Relaxed structures: Mg3Zn2S3Se2

Hydrostatic pressure was applied to Mg3Zn2S3Se2. The atoms and the lattice relaxed at each pressure.

Mg3Zn2S3Se2 (R3m), relaxed in AM05 (VASP):
{"group": "R3m", "cell": {"a": 4.008, "c": 49.012}, "sites": [["Mg", "3a", 0, 0, 0.1986], ["Mg", "3a", 0, 0, 0.3987], ["Mg", "3a", 0, 0, 0.9987], ["S", "3a", 0, 0, 0.0489], ["S", "3a", 0, 0, 0.6493], ["S", "3a", 0, 0, 0.8493], ["Se", "3a", 0, 0, 0.2515], ["Se", "3a", 0, 0, 0.4515], ["Zn", "3a", 0, 0, 0.6018], ["Zn", "3a", 0, 0, 0.8018]]}

Mg3Zn2S3Se2 (R3m), at 1 GPa, relaxed in r2SCAN (our DFT code):
{"group": "R3m", "cell": {"a": 3.988, "c": 48.773}, "sites": [["Mg", "3a", 0, 0, 0.0012], ["Mg", "3a", 0, 0, 0.6013], ["Mg", "3a", 0, 0, 0.8013], ["S", "3a", 0, 0, 0.1506], ["S", "3a", 0, 0, 0.3505], ["S", "3a", 0, 0, 0.9511], ["Se", "3a", 0, 0, 0.5487], ["Se", "3a", 0, 0, 0.7487], ["Zn", "3a", 0, 0, 0.1983], ["Zn", "3a", 0, 0, 0.3982]]}

Mg3Zn2S3Se2 (R3m), at 1 GPa, relaxed in PBEsol (our DFT code):
{"group": "R3m", "cell": {"a": 3.974, "c": 48.604}, "sites": [["Mg", "3a", 0, 0, 0.0013], ["Mg", "3a", 0, 0, 0.6012], ["Mg", "3a", 0, 0, 0.8013], ["S", "3a", 0, 0, 0.1507], ["S", "3a", 0, 0, 0.3507], ["S", "3a", 0, 0, 0.9511], ["Se", "3a", 0, 0, 0.5485], ["Se", "3a", 0, 0, 0.7486], ["Zn", "3a", 0, 0, 0.1982], ["Zn", "3a", 0, 0, 0.3983]]}

Mg3Zn2S3Se2 (R3m), at 1 GPa, relaxed in AM05 (VASP):
{"group": "R3m", "cell": {"a": 3.986, "c": 48.734}, "sites": [["Mg", "3a", 0, 0, 0.0013], ["Mg", "3a", 0, 0, 0.6013], ["Mg", "3a", 0, 0, 0.8014], ["S", "3a", 0, 0, 0.1507], ["S", "3a", 0, 0, 0.3507], ["S", "3a", 0, 0, 0.9511], ["Se", "3a", 0, 0, 0.5486], ["Se", "3a", 0, 0, 0.7486], ["Zn", "3a", 0, 0, 0.1982], ["Zn", "3a", 0, 0, 0.3982]]}

Mg3Zn2S3Se2 (R3m), at 2 GPa, relaxed in r2SCAN (our DFT code):
{"group": "R3m", "cell": {"a": 3.969, "c": 48.526}, "sites": [["Mg", "3a", 0, 0, 0.1987], ["Mg", "3a", 0, 0, 0.3987], ["Mg", "3a", 0, 0, 0.9988], ["S", "3a", 0, 0, 0.0489], ["S", "3a", 0, 0, 0.6495], ["S", "3a", 0, 0, 0.8494], ["Se", "3a", 0, 0, 0.2513], ["Se", "3a", 0, 0, 0.4512], ["Zn", "3a", 0, 0, 0.6018], ["Zn", "3a", 0, 0, 0.8017]]}

Mg3Zn2S3Se2 (R3m), at 2 GPa, relaxed in PBEsol (our DFT code):
{"group": "R3m", "cell": {"a": 3.955, "c": 48.351}, "sites": [["Mg", "3a", 0, 0, 0.0013], ["Mg", "3a", 0, 0, 0.6013], ["Mg", "3a", 0, 0, 0.8013], ["S", "3a", 0, 0, 0.1507], ["S", "3a", 0, 0, 0.3507], ["S", "3a", 0, 0, 0.9511], ["Se", "3a", 0, 0, 0.5486], ["Se", "3a", 0, 0, 0.7486], ["Zn", "3a", 0, 0, 0.1983], ["Zn", "3a", 0, 0, 0.3983]]}

Mg3Zn2S3Se2 (R3m), at 2 GPa, relaxed in AM05 (VASP):
{"group": "R3m", "cell": {"a": 3.966, "c": 48.473}, "sites": [["Mg", "3a", 0, 0, 0.0013], ["Mg", "3a", 0, 0, 0.6013], ["Mg", "3a", 0, 0, 0.8013], ["S", "3a", 0, 0, 0.1506], ["S", "3a", 0, 0, 0.3507], ["S", "3a", 0, 0, 0.9511], ["Se", "3a", 0, 0, 0.5486], ["Se", "3a", 0, 0, 0.7486], ["Zn", "3a", 0, 0, 0.1982], ["Zn", "3a", 0, 0, 0.3982]]}

Mg3Zn2S3Se2 (R3m), at 3 GPa, relaxed in r2SCAN (our DFT code):
{"group": "R3m", "cell": {"a": 3.951, "c": 48.294}, "sites": [["Mg", "3a", 0, 0, 0.0012], ["Mg", "3a", 0, 0, 0.6014], ["Mg", "3a", 0, 0, 0.8013], ["S", "3a", 0, 0, 0.1505], ["S", "3a", 0, 0, 0.3505], ["S", "3a", 0, 0, 0.9511], ["Se", "3a", 0, 0, 0.5488], ["Se", "3a", 0, 0, 0.7487], ["Zn", "3a", 0, 0, 0.1983], ["Zn", "3a", 0, 0, 0.3982]]}

Mg3Zn2S3Se2 (R3m), at 3 GPa, relaxed in PBEsol (our DFT code):
{"group": "R3m", "cell": {"a": 3.937, "c": 48.113}, "sites": [["Mg", "3a", 0, 0, 0.1987], ["Mg", "3a", 0, 0, 0.3987], ["Mg", "3a", 0, 0, 0.9988], ["S", "3a", 0, 0, 0.0489], ["S", "3a", 0, 0, 0.6493], ["S", "3a", 0, 0, 0.8494], ["Se", "3a", 0, 0, 0.2514], ["Se", "3a", 0, 0, 0.4514], ["Zn", "3a", 0, 0, 0.6017], ["Zn", "3a", 0, 0, 0.8017]]}

Mg3Zn2S3Se2 (R3m), at 3 GPa, relaxed in AM05 (VASP):
{"group": "R3m", "cell": {"a": 3.947, "c": 48.228}, "sites": [["Mg", "3a", 0, 0, 0.0012], ["Mg", "3a", 0, 0, 0.6013], ["Mg", "3a", 0, 0, 0.8013], ["S", "3a", 0, 0, 0.1506], ["S", "3a", 0, 0, 0.3506], ["S", "3a", 0, 0, 0.9511], ["Se", "3a", 0, 0, 0.5486], ["Se", "3a", 0, 0, 0.7486], ["Zn", "3a", 0, 0, 0.1983], ["Zn", "3a", 0, 0, 0.3982]]}
